Relaxed structures: Mg7Sn

In Mg7Sn, every Sn atom was replaced by Ga, Cd, Tl or Pb. Each began in the structure of Mg7Sn, and the atoms and the lattice relaxed within its symmetry.

Mg7Sn (P-6m2), relaxed in WC (GPAW):
{"group": "P-6m2", "cell": {"a": 6.273, "c": 5.299}, "sites": [["Mg", "1e", "2/3", "1/3", 0], ["Mg", "3j", 0.1676, 0.3352, 0], ["Mg", "3k", 0.5008, 0.0015, 0.5], ["Sn", "1b", 0, 0, 0.5]]}

Mg7Sn (P-6m2), relaxed in OFR2 (VASP):
{"group": "P-6m2", "cell": {"a": 6.239, "c": 5.207}, "sites": [["Mg", "1e", "2/3", "1/3", 0], ["Mg", "3j", 0.1677, 0.3355, 0], ["Mg", "3k", 0.5004, 0.0008, 0.5], ["Sn", "1b", 0, 0, 0.5]]}

Mg7Sn (P-6m2), relaxed in SCAN (VASP):
{"group": "P-6m2", "cell": {"a": 6.274, "c": 5.282}, "sites": [["Mg", "1e", "2/3", "1/3", 0], ["Mg", "3j", 0.168, 0.3359, 0], ["Mg", "3k", 0.5016, 0.0031, 0.5], ["Sn", "1b", 0, 0, 0.5]]}

Mg7Sn (P-6m2), relaxed in HSE06 (VASP):
{"group": "P-6m2", "cell": {"a": 6.413, "c": 5.093}, "sites": [["Mg", "1e", "2/3", "1/3", 0], ["Mg", "3j", 0.1698, 0.3396, 0], ["Mg", "3k", 0.5005, 0.001, 0.5], ["Sn", "1b", 0, 0, 0.5]]}

Mg7Ga (P-6m2), relaxed in r2SCAN (VASP):
{"group": "P-6m2", "cell": {"a": 6.28, "c": 4.986}, "sites": [["Ga", "1b", 0, 0, 0.5], ["Mg", "1e", "2/3", "1/3", 0], ["Mg", "3j", 0.1644, 0.3288, 0], ["Mg", "3k", 0.5004, 0.0008, 0.5]]}

Mg7Ga (P-6m2), relaxed in PBEsol (VASP):
{"group": "P-6m2", "cell": {"a": 6.289, "c": 4.99}, "sites": [["Ga", "1b", 0, 0, 0.5], ["Mg", "1e", "2/3", "1/3", 0], ["Mg", "3j", 0.1645, 0.3289, 0], ["Mg", "3k", 0.5004, 0.0008, 0.5]]}

Mg7Ga (P-6m2), relaxed in OFR2 (VASP):
{"group": "P-6m2", "cell": {"a": 6.232, "c": 4.952}, "sites": [["Ga", "1b", 0, 0, 0.5], ["Mg", "1e", "2/3", "1/3", 0], ["Mg", "3j", 0.1645, 0.329, 0], ["Mg", "3k", 0.5003, 0.0006, 0.5]]}

Mg7Ga (P-6m2), relaxed in SCAN (VASP):
{"group": "P-6m2", "cell": {"a": 6.273, "c": 5.008}, "sites": [["Ga", "1b", 0, 0, 0.5], ["Mg", "1e", "2/3", "1/3", 0], ["Mg", "3j", 0.165, 0.33, 0], ["Mg", "3k", 0.5016, 0.0032, 0.5]]}

Mg7Ga (P-6m2), relaxed in HSE06 (VASP):
{"group": "P-6m2", "cell": {"a": 6.288, "c": 5.054}, "sites": [["Ga", "1b", 0, 0, 0.5], ["Mg", "1e", "2/3", "1/3", 0], ["Mg", "3j", 0.1638, 0.3276, 0], ["Mg", "3k", 0.5004, 0.0009, 0.5]]}

Mg7Cd (P-6m2), relaxed in r2SCAN (VASP):
{"group": "P-6m2", "cell": {"a": 6.293, "c": 5.105}, "sites": [["Cd", "1b", 0, 0, 0.5], ["Mg", "1e", "2/3", "1/3", 0], ["Mg", "3j", 0.166, 0.3319, 0], ["Mg", "3k", 0.5006, 0.0012, 0.5]]}

Mg7Cd (P-6m2), relaxed in PBEsol (VASP):
{"group": "P-6m2", "cell": {"a": 6.291, "c": 5.102}, "sites": [["Cd", "1b", 0, 0, 0.5], ["Mg", "1e", "2/3", "1/3", 0], ["Mg", "3j", 0.1657, 0.3313, 0], ["Mg", "3k", 0.5006, 0.0013, 0.5]]}

Mg7Cd (P-6m2), relaxed in OFR2 (VASP):
{"group": "P-6m2", "cell": {"a": 6.246, "c": 5.065}, "sites": [["Cd", "1b", 0, 0, 0.5], ["Mg", "1e", "2/3", "1/3", 0], ["Mg", "3j", 0.1661, 0.3322, 0], ["Mg", "3k", 0.5005, 0.001, 0.5]]}

Mg7Cd (P-6m2), relaxed in SCAN (VASP):
{"group": "P-6m2", "cell": {"a": 6.268, "c": 5.094}, "sites": [["Cd", "1b", 0, 0, 0.5], ["Mg", "1e", "2/3", "1/3", 0], ["Mg", "3j", 0.1657, 0.3315, 0], ["Mg", "3k", 0.5018, 0.0035, 0.5]]}

Mg7Cd (P-6m2), relaxed in HSE06 (VASP):
{"group": "P-6m2", "cell": {"a": 6.388, "c": 5.036}, "sites": [["Cd", "1b", 0, 0, 0.5], ["Mg", "1e", "2/3", "1/3", 0], ["Mg", "3j", 0.1657, 0.3313, 0], ["Mg", "3k", 0.5006, 0.0012, 0.5]]}

Mg7Tl (P-6m2), relaxed in OFR2 (VASP):
{"group": "P-6m2", "cell": {"a": 6.342, "c": 5.07}, "sites": [["Mg", "1e", "2/3", "1/3", 0], ["Mg", "3j", 0.1689, 0.3379, 0], ["Mg", "3k", 0.5005, 0.001, 0.5], ["Tl", "1b", 0, 0, 0.5]]}

Mg7Tl (P-6m2), relaxed in SCAN (VASP):
{"group": "P-6m2", "cell": {"a": 6.352, "c": 5.064}, "sites": [["Mg", "1e", "2/3", "1/3", 0], ["Mg", "3j", 0.1682, 0.3363, 0], ["Mg", "3k", 0.5023, 0.0045, 0.5], ["Tl", "1b", 0, 0, 0.5]]}

Mg7Tl (P-6m2), relaxed in HSE06 (VASP):
{"group": "P-6m2", "cell": {"a": 6.393, "c": 5.167}, "sites": [["Mg", "1e", "2/3", "1/3", 0], ["Mg", "3j", 0.1685, 0.337, 0], ["Mg", "3k", 0.5008, 0.0016, 0.5], ["Tl", "1b", 0, 0, 0.5]]}

Mg7Pb (P-6m2), relaxed in PBEsol (VASP):
{"group": "P-6m2", "cell": {"a": 6.314, "c": 5.346}, "sites": [["Mg", "1e", "2/3", "1/3", 0], ["Mg", "3j", 0.1692, 0.3383, 0], ["Mg", "3k", 0.5007, 0.0015, 0.5], ["Pb", "1b", 0, 0, 0.5]]}

Mg7Pb (P-6m2), relaxed in WC (GPAW):
{"group": "P-6m2", "cell": {"a": 6.319, "c": 5.354}, "sites": [["Mg", "1e", "2/3", "1/3", 0], ["Mg", "3j", 0.1692, 0.3384, 0], ["Mg", "3k", 0.5008, 0.0016, 0.5], ["Pb", "1b", 0, 0, 0.5]]}

Mg7Pb (P-6m2), relaxed in OFR2 (VASP):
{"group": "P-6m2", "cell": {"a": 6.283, "c": 5.282}, "sites": [["Mg", "1e", "2/3", "1/3", 0], ["Mg", "3j", 0.1695, 0.3389, 0], ["Mg", "3k", 0.5004, 0.0008, 0.5], ["Pb", "1b", 0, 0, 0.5]]}

Mg7Pb (P-6m2), relaxed in SCAN (VASP):
{"group": "P-6m2", "cell": {"a": 6.313, "c": 5.319}, "sites": [["Mg", "1e", "2/3", "1/3", 0], ["Mg", "3j", 0.1695, 0.3391, 0], ["Mg", "3k", 0.5018, 0.0035, 0.5], ["Pb", "1b", 0, 0, 0.5]]}

Mg7Pb (P-6m2), relaxed in HSE06 (VASP):
{"group": "P-6m2", "cell": {"a": 6.458, "c": 5.161}, "sites": [["Mg", "1e", "2/3", "1/3", 0], ["Mg", "3j", 0.1721, 0.3442, 0], ["Mg", "3k", 0.5006, 0.0012, 0.5], ["Pb", "1b", 0, 0, 0.5]]}

Mg7Ga (P-6m2), held on the lattice of Mg7Sn, relaxed in r2SCAN (VASP):
{"group": "P-6m2", "cell": {"a": 6.282, "c": 5.254}, "sites": [["Ga", "1b", 0, 0, 0.5], ["Mg", "1e", "2/3", "1/3", 0], ["Mg", "3j", 0.1652, 0.3304, 0], ["Mg", "3k", 0.5005, 0.001, 0.5]]}

Mg7Ga (P-6m2), held on the lattice of Mg7Sn, relaxed in PBEsol (VASP):
{"group": "P-6m2", "cell": {"a": 6.268, "c": 5.287}, "sites": [["Ga", "1b", 0, 0, 0.5], ["Mg", "1e", "2/3", "1/3", 0], ["Mg", "3j", 0.165, 0.3299, 0], ["Mg", "3k", 0.5005, 0.0009, 0.5]]}

Mg7Ga (P-6m2), held on the lattice of Mg7Sn, relaxed in OFR2 (VASP):
{"group": "P-6m2", "cell": {"a": 6.238, "c": 5.208}, "sites": [["Ga", "1b", 0, 0, 0.5], ["Mg", "1e", "2/3", "1/3", 0], ["Mg", "3j", 0.1655, 0.3309, 0], ["Mg", "3k", 0.5004, 0.0007, 0.5]]}

Mg7Ga (P-6m2), held on the lattice of Mg7Sn, relaxed in SCAN (VASP):
{"group": "P-6m2", "cell": {"a": 6.275, "c": 5.279}, "sites": [["Ga", "1b", 0, 0, 0.5], ["Mg", "1e", "2/3", "1/3", 0], ["Mg", "3j", 0.1652, 0.3304, 0], ["Mg", "3k", 0.5014, 0.0028, 0.5]]}

Mg7Ga (P-6m2), held on the lattice of Mg7Sn, relaxed in HSE06 (VASP):
{"group": "P-6m2", "cell": {"a": 6.414, "c": 5.092}, "sites": [["Ga", "1b", 0, 0, 0.5], ["Mg", "1e", "2/3", "1/3", 0], ["Mg", "3j", 0.163, 0.326, 0], ["Mg", "3k", 0.5005, 0.0009, 0.5]]}
